Computed properties of BiGaO3 (R32)

BiGaO3 was derived from BiInO3 (R32; itself made from In2O3 by substitution) by replacing In by Ga.

PBE: plane-wave DFT (VASP), gave the structure
HSE06@PBE: hybrid DFT (GPAW), at the PBE geometry
SevenNet-0: machine-learned potential, relaxed for itself

Computing times, on virtual CPUs of a shared server
Method | k-points | One run
PBE (VASP) | 5×5×5 | not given
HSE06@PBE (GPAW) | 3×3×3 | 3 min on 2 CPUs
SevenNet-0 | n/a | under 1 s on 1 CPU
One run is the wall time to compute the 10-atom cell from scratch, at fixed geometry with those k-points, plus any analysis of its bands, orbitals and charges, which differs between methods.

Spin-orbit coupling is left out of the properties listed below, though the crystal holds Bi.

{"space_group": "R32 (No. 155, hexagonal axes)", "abc_angstrom": [5.628, 5.628, 14.654], "angles": [90, 90, 120], "sites": [["O", "9e", 0, 0.7377, 0.5], ["O", "9d", 0, 0.3558, 0], ["Ga", "6c", 0, 0, 0.3938], ["Bi", "6c", 0, 0, 0.1086]]}

Ga has 6 O at 2.02 to 2.15 Å; Bi has 6 O at 2.27 to 2.56 Å.

Band gap (eV): PBE gives 1.52, HSE06@PBE gives 2.55
Formation energy (eV/atom): PBE gives −1.354, SevenNet-0 gives −1.415
Volume per atom (Å³): PBE gives 13.40, SevenNet-0 gives 13.25
Bulk modulus (GPa): SevenNet-0 gives 150
Harmonic-mean electron mass (m_e): PBE gives 0.455
Harmonic-mean hole mass (m_e): PBE gives 1.22
Shear modulus (GPa): SevenNet-0 gives 43

In PBE the gap is direct; the valence edge is mainly O p.

At 0 K, PBE finds no imaginary vibration at the zone centre, though SevenNet-0 finds a vibration that is very soft or unstable.